Relaxed structures: YSc4N5

In YSc4N5, every Y atom was replaced by Ga or In. Each began in the structure of YSc4N5, and the atoms and the lattice relaxed within its symmetry.

InSc4N5 (I4/m), relaxed in PBEsol:
{"group": "I4/m", "cell": {"a": 7.13, "c": 4.496}, "sites": [["In", "2a", 0, 0, 0], ["N", "2b", 0, 0, 0.5], ["N", "8h", 0.1067, 0.31, 0], ["Sc", "8h", 0.1002, 0.3002, 0.5]]}
